Computed properties of Cu2GaBS4 (I-4)

Cu2GaBS4 was modelled from Cu2GaAlS4 (I-4; itself made from CuGaS2 by substitution) by replacing Al by B.

Structure relaxed by PBE in the program VASP. Relaxed separately: the machine-learned potential MACE-MPA-0+D3(BJ).

Computing times, on virtual CPUs of a shared server
Method | k-points | One run
PBE (VASP) | 6×6×6 | 2.9 min on 1 CPU
MACE-MPA-0+D3(BJ) | n/a | under 1 s on 1 CPU
One run is the wall time to compute the 8-atom cell from scratch, at fixed geometry with those k-points, plus any analysis of its bands, orbitals and charges, which differs between methods.

The formation energy's elemental references include the S8 molecule.

The crystal is tetragonal (I-4). Its primitive cell in POSCAR format:
Cu2GaBS4
1.0
2.5894 2.5894 -4.9673
-2.5894 -2.5894 -4.9673
-2.5894 2.5894 4.9673
B S Cu Ga
1 4 2 1
Direct
0.5 0.5 0
0.6049 0.1664 0.995
0.3902 0.3951 0.5615
0.1714 0.6098 0.005
0.8336 0.8286 0.4385
0.25 0.75 0.5
0 0 0
0.75 0.25 0.5

Ga has 4 S at 2.31 Å; Cu has 4 S at 2.28 to 2.34 Å; B has 4 S at 1.95 Å.

Band gap (eV): PBE gives 1.62
Formation energy (eV/atom): PBE gives −0.454, MACE-MPA-0+D3(BJ) gives −0.545
Volume per atom (Å³): PBE gives 16.65, MACE-MPA-0+D3(BJ) gives 15.99
Bulk modulus (GPa): MACE-MPA-0+D3(BJ) gives 99
Harmonic-mean electron mass (m_e): PBE gives 0.225
Harmonic-mean hole mass (m_e): PBE gives 0.85

In PBE the gap is direct; the valence edge is mainly Cu d and S p; the conduction edge is mainly S s and Ga s.

At 0 K, MACE-MPA-0+D3(BJ) finds no imaginary vibration in a supercell of 64 atoms.